Relaxed structures: Cs2SnCl6

Biaxial strain was applied to Cs2SnCl6 in the (001) plane. Positive strain is tensile. The atoms and the rest of the lattice relaxed, so that the only stress is the imposed one.

Cs2SnCl6 (Fm-3m), unstable to distortion according to a learned potential, relaxed in vdW-DF-cx (SIESTA):
{"group": "Fm-3m", "cell": {"a": 10.376}, "sites": [["Cl", "24e", 0, 0, 0.2404], ["Cs", "8c", 0.25, 0.25, 0.25], ["Sn", "4a", 0, 0, 0]]}

Cs2SnCl6 (Fm-3m), -1.2% biaxial strain in the (001) plane, relaxed in r2SCAN (our DFT code):
{"group": "I4/mmm", "cell": {"a": 7.323, "c": 10.599}, "sites": [["Cl", "4e", 0, 0, 0.232], ["Cl", "8h", 0.2366, 0.2366, 0], ["Cs", "4d", 0, 0.5, 0.25], ["Sn", "2a", 0, 0, 0]]}

Cs2SnCl6 (Fm-3m), -1.2% biaxial strain in the (001) plane, relaxed in PBEsol (our DFT code):
{"group": "I4/mmm", "cell": {"a": 7.238, "c": 10.472}, "sites": [["Cl", "4e", 0, 0, 0.2345], ["Cl", "8h", 0.2391, 0.2391, 0], ["Cs", "4d", 0, 0.5, 0.25], ["Sn", "2a", 0, 0, 0]]}

Cs2SnCl6 (Fm-3m), -1.2% biaxial strain in the (001) plane, relaxed in vdW-DF-cx (SIESTA):
{"group": "I4/mmm", "cell": {"a": 7.253, "c": 10.479}, "sites": [["Cl", "4e", 0, 0, 0.2384], ["Cl", "8h", 0.2428, 0.2428, 0], ["Cs", "4d", 0, 0.5, 0.25], ["Sn", "2a", 0, 0, 0]]}

Cs2SnCl6 (Fm-3m), +1.2% biaxial strain in the (001) plane, relaxed in r2SCAN (our DFT code):
{"group": "I4/mmm", "cell": {"a": 7.501, "c": 10.364}, "sites": [["Cl", "4e", 0, 0, 0.2364], ["Cl", "8h", 0.2317, 0.2317, 0], ["Cs", "4d", 0, 0.5, 0.25], ["Sn", "2a", 0, 0, 0]]}

Cs2SnCl6 (Fm-3m), +1.2% biaxial strain in the (001) plane, relaxed in PBEsol (our DFT code):
{"group": "I4/mmm", "cell": {"a": 7.414, "c": 10.249}, "sites": [["Cl", "4e", 0, 0, 0.2387], ["Cl", "8h", 0.2341, 0.2341, 0], ["Cs", "4d", 0, 0.5, 0.25], ["Sn", "2a", 0, 0, 0]]}

Cs2SnCl6 (Fm-3m), +1.2% biaxial strain in the (001) plane, relaxed in vdW-DF-cx (SIESTA):
{"group": "I4/mmm", "cell": {"a": 7.429, "c": 10.253}, "sites": [["Cl", "4e", 0, 0, 0.2429], ["Cl", "8h", 0.2377, 0.2377, 0], ["Cs", "4d", 0, 0.5, 0.25], ["Sn", "2a", 0, 0, 0]]}

Cs2SnCl6 (Fm-3m), +2.4% biaxial strain in the (001) plane, relaxed in r2SCAN (our DFT code):
{"group": "I4/mmm", "cell": {"a": 7.59, "c": 10.245}, "sites": [["Cl", "4e", 0, 0, 0.2388], ["Cl", "8h", 0.2293, 0.2293, 0], ["Cs", "4d", 0, 0.5, 0.25], ["Sn", "2a", 0, 0, 0]]}

Cs2SnCl6 (Fm-3m), +2.4% biaxial strain in the (001) plane, relaxed in PBEsol (our DFT code):
{"group": "I4/mmm", "cell": {"a": 7.502, "c": 10.13}, "sites": [["Cl", "4e", 0, 0, 0.2411], ["Cl", "8h", 0.2316, 0.2316, 0], ["Cs", "4d", 0, 0.5, 0.25], ["Sn", "2a", 0, 0, 0]]}

Cs2SnCl6 (Fm-3m), +2.4% biaxial strain in the (001) plane, relaxed in vdW-DF-cx (SIESTA):
{"group": "I4/mmm", "cell": {"a": 7.517, "c": 10.138}, "sites": [["Cl", "4e", 0, 0, 0.2453], ["Cl", "8h", 0.2353, 0.2353, 0], ["Cs", "4d", 0, 0.5, 0.25], ["Sn", "2a", 0, 0, 0]]}

Cs2SnCl6 (Fm-3m), +2.4% biaxial strain in the (001) plane, other dimensions held, relaxed in r2SCAN (our DFT code):
{"group": "I4/mmm", "cell": {"a": 7.59, "c": 10.482}, "sites": [["Cl", "4e", 0, 0, 0.2339], ["Cl", "8h", 0.2292, 0.2292, 0], ["Cs", "4d", 0, 0.5, 0.25], ["Sn", "2a", 0, 0, 0]]}

Cs2SnCl6 (Fm-3m), +2.4% biaxial strain in the (001) plane, other dimensions held, relaxed in PBEsol (our DFT code):
{"group": "I4/mmm", "cell": {"a": 7.502, "c": 10.358}, "sites": [["Cl", "4e", 0, 0, 0.2364], ["Cl", "8h", 0.2315, 0.2315, 0], ["Cs", "4d", 0, 0.5, 0.25], ["Sn", "2a", 0, 0, 0]]}

Cs2SnCl6 (Fm-3m), +2.4% biaxial strain in the (001) plane, other dimensions held, relaxed in vdW-DF-cx (SIESTA):
{"group": "I4/mmm", "cell": {"a": 7.517, "c": 10.382}, "sites": [["Cl", "4e", 0, 0, 0.2401], ["Cl", "8h", 0.2352, 0.2352, 0], ["Cs", "4d", 0, 0.5, 0.25], ["Sn", "2a", 0, 0, 0]]}
